Relaxed structures: Sc3ZnAl3Ge2

In Sc3ZnAl3Ge2, one Ge atom in 6 was replaced by Si, Ga or Sn. All runs used one cell of 27 atoms, in which the atoms and the lattice relaxed.

Sc3ZnAl3Ge2 (P31m), relaxed in r2SCAN+SOC:
{"group": "P31m", "cell": {"a": 6.801, "c": 3.944}, "sites": [["Al", "3c", 0, 0.755, 0.4999], ["Ge", "2b", "1/3", "2/3", 0.5001], ["Sc", "3c", 0, 0.4001, 0.0001], ["Zn", "1a", 0, 0, 0.9999]]}

Sc3ZnAl3Ge2 (P31m), relaxed in HSE12s:
{"group": "P31m", "cell": {"a": 6.82, "c": 3.956}, "sites": [["Al", "3c", 0, 0.2464, 0.5003], ["Ge", "2b", "1/3", "2/3", 0.4996], ["Sc", "3c", 0, 0.5991, 0.9999], ["Zn", "1a", 0, 0, 0.0002]]}

Sc3ZnAl3Ge2 (P31m), relaxed in HSE06:
{"group": "P31m", "cell": {"a": 6.817, "c": 3.95}, "sites": [["Al", "3c", 0, 0.2461, 0.5002], ["Ge", "2b", "1/3", "2/3", 0.4997], ["Sc", "3c", 0, 0.5994, 0], ["Zn", "1a", 0, 0, 0.0001]]}

Si substituting for Ge in Sc3ZnAl3Ge2 (P31m), 1 in 6, relaxed in r2SCAN:
{"group": "R3", "cell": {"a": 11.76, "c": 11.823}, "sites": [["Al", "9b", 0.1627, 0.7479, 0.8332], ["Al", "9b", 0.1634, 0.7485, 0.5002], ["Al", "9b", 0.1656, 0.7475, 0.1668], ["Ge", "3a", 0, 0, 0.1664], ["Ge", "3a", 0, 0, 0.8336], ["Ge", "9b", 0.0006, 0.3335, 0.8333], ["Sc", "9b", 0.0661, 0.1989, 0.3341], ["Sc", "9b", 0.0662, 0.1987, 0.6657], ["Sc", "9b", 0.0667, 0.2003, 0.0001], ["Si", "3a", 0, 0, 0.4998], ["Zn", "9b", 0.0002, 0.6664, 0.0001]]}

Si substituting for Ge in Sc3ZnAl3Ge2 (P31m), 1 in 6, relaxed in PBEsol:
{"group": "R3", "cell": {"a": 11.713, "c": 11.715}, "sites": [["Al", "9b", 0.1637, 0.7484, 0.4998], ["Al", "9b", 0.1643, 0.749, 0.1669], ["Al", "9b", 0.1663, 0.7479, 0.8334], ["Ge", "3a", 0, 0, 0.5003], ["Ge", "3a", 0, 0, 0.8331], ["Ge", "9b", 0.0005, 0.3335, 0.4999], ["Sc", "9b", 0.0662, 0.1989, 0.0007], ["Sc", "9b", 0.0663, 0.1988, 0.3324], ["Sc", "9b", 0.0668, 0.2004, 0.6667], ["Si", "3a", 0, 0, 0.1665], ["Zn", "9b", 0.0002, 0.6664, 0.6667]]}

Si substituting for Ge in Sc3ZnAl3Ge2 (P31m), 1 in 6, relaxed in r2SCAN+SOC:
{"group": "R3", "cell": {"a": 11.758, "c": 11.826}, "sites": [["Al", "9b", 0.1626, 0.7479, 0.8332], ["Al", "9b", 0.1635, 0.7486, 0.5003], ["Al", "9b", 0.1655, 0.7474, 0.1666], ["Ge", "3a", 0, 0, 0.1664], ["Ge", "3a", 0, 0, 0.8337], ["Ge", "9b", 0.0006, 0.3335, 0.8333], ["Sc", "9b", 0.0658, 0.1986, 0.6658], ["Sc", "9b", 0.0661, 0.1988, 0.334], ["Sc", "9b", 0.0668, 0.2004, 0.0001], ["Si", "3a", 0, 0, 0.4998], ["Zn", "9b", 0.0007, 0.667, 0.3334]]}

Si substituting for Ge in Sc3ZnAl3Ge2 (P31m), 1 in 6, relaxed in HSE12s:
{"group": "R3", "cell": {"a": 11.79, "c": 11.859}, "sites": [["Al", "9b", 0.1637, 0.7484, 0.8331], ["Al", "9b", 0.1644, 0.749, 0.5003], ["Al", "9b", 0.1665, 0.7479, 0.1668], ["Ge", "3a", 0, 0, 0.1663], ["Ge", "3a", 0, 0, 0.8337], ["Ge", "9b", 0.0005, 0.3335, 0.8332], ["Sc", "9b", 0.0653, 0.1984, 0.3341], ["Sc", "9b", 0.0655, 0.1983, 0.6657], ["Sc", "9b", 0.0661, 0.2, 0.0001], ["Si", "3a", 0, 0, 0.4997], ["Zn", "9b", 0.0002, 0.6664, 0]]}

Si substituting for Ge in Sc3ZnAl3Ge2 (P31m), 1 in 6, relaxed in HSE06:
{"group": "R3", "cell": {"a": 11.786, "c": 11.842}, "sites": [["Al", "9b", 0.1635, 0.7483, 0.8331], ["Al", "9b", 0.1641, 0.7489, 0.5002], ["Al", "9b", 0.1663, 0.7478, 0.1668], ["Ge", "3a", 0, 0, 0.1664], ["Ge", "3a", 0, 0, 0.8337], ["Ge", "9b", 0.0006, 0.3335, 0.8333], ["Sc", "9b", 0.0656, 0.1986, 0.3341], ["Sc", "9b", 0.0658, 0.1985, 0.6657], ["Sc", "9b", 0.0663, 0.2001, 0.0001], ["Si", "3a", 0, 0, 0.4998], ["Zn", "9b", 0.0002, 0.6672, 0.3333]]}

Ga substituting for Ge in Sc3ZnAl3Ge2 (P31m), 1 in 6, relaxed in r2SCAN:
{"group": "R3", "cell": {"a": 11.772, "c": 11.874}, "sites": [["Al", "9b", 0.1622, 0.7479, 0.4996], ["Al", "9b", 0.1627, 0.7483, 0.1671], ["Al", "9b", 0.1652, 0.7472, 0.8334], ["Ga", "3a", 0, 0, 0.1667], ["Ge", "3a", 0, 0, 0.5005], ["Ge", "3a", 0, 0, 0.8327], ["Ge", "9b", 0, 0.3335, 0.8333], ["Sc", "9b", 0.0649, 0.199, 0.9995], ["Sc", "9b", 0.0656, 0.1991, 0.334], ["Sc", "9b", 0.066, 0.1997, 0.6665], ["Zn", "9b", 0.0003, 0.6674, 0.0001]]}

Ga substituting for Ge in Sc3ZnAl3Ge2 (P31m), 1 in 6, relaxed in PBEsol:
{"group": "R3", "cell": {"a": 11.724, "c": 11.767}, "sites": [["Al", "9b", 0.1632, 0.7484, 0.4997], ["Al", "9b", 0.1636, 0.7487, 0.1671], ["Al", "9b", 0.1659, 0.7476, 0.8333], ["Ga", "3a", 0, 0, 0.1667], ["Ge", "3a", 0, 0, 0.5005], ["Ge", "3a", 0, 0, 0.8328], ["Ge", "9b", 0, 0.3332, 0.1666], ["Sc", "9b", 0.0651, 0.1993, 0.9993], ["Sc", "9b", 0.0656, 0.1993, 0.334], ["Sc", "9b", 0.0661, 0.1998, 0.6665], ["Zn", "9b", 0.0002, 0.6662, 0.6667]]}

Ga substituting for Ge in Sc3ZnAl3Ge2 (P31m), 1 in 6, relaxed in r2SCAN+SOC:
{"group": "R3", "cell": {"a": 11.769, "c": 11.879}, "sites": [["Al", "9b", 0.1622, 0.7479, 0.4996], ["Al", "9b", 0.1626, 0.7483, 0.1669], ["Al", "9b", 0.1653, 0.7472, 0.8335], ["Ga", "3a", 0, 0, 0.1667], ["Ge", "3a", 0, 0, 0.5005], ["Ge", "3a", 0, 0, 0.8328], ["Ge", "9b", 0.0001, 0.3333, 0.1667], ["Sc", "9b", 0.0649, 0.1991, 0.9995], ["Sc", "9b", 0.0658, 0.1992, 0.334], ["Sc", "9b", 0.0659, 0.1996, 0.6665], ["Zn", "9b", 0.0001, 0.6674, 0]]}

Ga substituting for Ge in Sc3ZnAl3Ge2 (P31m), 1 in 6, relaxed in HSE12s:
{"group": "R3", "cell": {"a": 11.809, "c": 11.915}, "sites": [["Al", "9b", 0.1633, 0.7487, 0.8329], ["Al", "9b", 0.1635, 0.7488, 0.5004], ["Al", "9b", 0.1661, 0.7478, 0.1669], ["Ga", "3a", 0, 0, 0.5001], ["Ge", "3a", 0, 0, 0.1658], ["Ge", "3a", 0, 0, 0.8338], ["Ge", "9b", 0.0001, 0.3333, 0.4999], ["Sc", "9b", 0.0641, 0.1986, 0.3326], ["Sc", "9b", 0.0651, 0.199, 0.6675], ["Sc", "9b", 0.0654, 0.1994, 0.9998], ["Zn", "9b", 0.0002, 0.6674, 0.3334]]}

Ga substituting for Ge in Sc3ZnAl3Ge2 (P31m), 1 in 6, relaxed in HSE06:
{"group": "R3", "cell": {"a": 11.806, "c": 11.893}, "sites": [["Al", "9b", 0.1632, 0.7486, 0.4996], ["Al", "9b", 0.1634, 0.7487, 0.1671], ["Al", "9b", 0.166, 0.7476, 0.8335], ["Ga", "3a", 0, 0, 0.1667], ["Ge", "3a", 0, 0, 0.5005], ["Ge", "3a", 0, 0, 0.8324], ["Ge", "9b", 0.0002, 0.3334, 0.1666], ["Sc", "9b", 0.0646, 0.1988, 0.9994], ["Sc", "9b", 0.0653, 0.1991, 0.3341], ["Sc", "9b", 0.0658, 0.1997, 0.6664], ["Zn", "9b", 0.0003, 0.6663, 0.6667]]}

Sn substituting for Ge in Sc3ZnAl3Ge2 (P31m), 1 in 6, relaxed in r2SCAN:
{"group": "R3", "cell": {"a": 11.873, "c": 11.889}, "sites": [["Al", "9b", 0.1588, 0.751, 0.1663], ["Al", "9b", 0.1631, 0.7478, 0.4994], ["Al", "9b", 0.1645, 0.7494, 0.8343], ["Ge", "3a", 0, 0, 0.1671], ["Ge", "3a", 0, 0, 0.8326], ["Ge", "9b", 0.0003, 0.3341, 0.1667], ["Sc", "9b", 0.0662, 0.1988, 0.9996], ["Sc", "9b", 0.0688, 0.205, 0.6706], ["Sc", "9b", 0.0693, 0.2048, 0.3298], ["Sn", "3a", 0, 0, 0.5002], ["Zn", "9b", 0.0018, 0.667, 0.6666]]}

Sn substituting for Ge in Sc3ZnAl3Ge2 (P31m), 1 in 6, relaxed in PBEsol:
{"group": "R3", "cell": {"a": 11.823, "c": 11.778}, "sites": [["Al", "9b", 0.1596, 0.7516, 0.1662], ["Al", "9b", 0.1641, 0.7482, 0.4992], ["Al", "9b", 0.1656, 0.7499, 0.8345], ["Ge", "3a", 0, 0, 0.1674], ["Ge", "3a", 0, 0, 0.8325], ["Ge", "9b", 0.0003, 0.3342, 0.1667], ["Sc", "9b", 0.0662, 0.1987, 0.9997], ["Sc", "9b", 0.0689, 0.2051, 0.6704], ["Sc", "9b", 0.0695, 0.2051, 0.3299], ["Sn", "3a", 0, 0, 0.5001], ["Zn", "9b", 0.002, 0.6672, 0.6666]]}

Sn substituting for Ge in Sc3ZnAl3Ge2 (P31m), 1 in 6, relaxed in r2SCAN+SOC:
{"group": "R3", "cell": {"a": 11.868, "c": 11.894}, "sites": [["Al", "9b", 0.1587, 0.7511, 0.833], ["Al", "9b", 0.163, 0.7477, 0.1659], ["Al", "9b", 0.1645, 0.7494, 0.501], ["Ge", "3a", 0, 0, 0.4994], ["Ge", "3a", 0, 0, 0.8339], ["Ge", "9b", 0.0003, 0.3341, 0.8334], ["Sc", "9b", 0.0659, 0.1986, 0.6665], ["Sc", "9b", 0.0688, 0.2049, 0.3372], ["Sc", "9b", 0.0692, 0.2048, 0.9965], ["Sn", "3a", 0, 0, 0.1668], ["Zn", "9b", 0.0019, 0.6669, 0.3332]]}

Sn substituting for Ge in Sc3ZnAl3Ge2 (P31m), 1 in 6, relaxed in HSE12s:
{"group": "R3", "cell": {"a": 11.901, "c": 11.931}, "sites": [["Al", "9b", 0.1599, 0.7517, 0.1664], ["Al", "9b", 0.164, 0.7483, 0.4992], ["Al", "9b", 0.1655, 0.7499, 0.8344], ["Ge", "3a", 0, 0, 0.1671], ["Ge", "3a", 0, 0, 0.8325], ["Ge", "9b", 0.0002, 0.334, 0.1666], ["Sc", "9b", 0.0653, 0.1983, 0.9997], ["Sc", "9b", 0.0681, 0.2046, 0.6706], ["Sc", "9b", 0.0686, 0.2045, 0.3298], ["Sn", "3a", 0, 0, 0.5001], ["Zn", "9b", 0.0018, 0.6669, 0.6666]]}

Sn substituting for Ge in Sc3ZnAl3Ge2 (P31m), 1 in 6, relaxed in HSE06:
{"group": "R3", "cell": {"a": 11.897, "c": 11.911}, "sites": [["Al", "9b", 0.1597, 0.7516, 0.1664], ["Al", "9b", 0.1637, 0.7481, 0.4992], ["Al", "9b", 0.1653, 0.7498, 0.8344], ["Ge", "3a", 0, 0, 0.1673], ["Ge", "3a", 0, 0, 0.8325], ["Ge", "9b", 0.0002, 0.334, 0.1667], ["Sc", "9b", 0.0656, 0.1984, 0.9998], ["Sc", "9b", 0.0684, 0.2047, 0.6705], ["Sc", "9b", 0.069, 0.2046, 0.3299], ["Sn", "3a", 0, 0, 0.5], ["Zn", "9b", 0.0019, 0.6669, 0.6666]]}
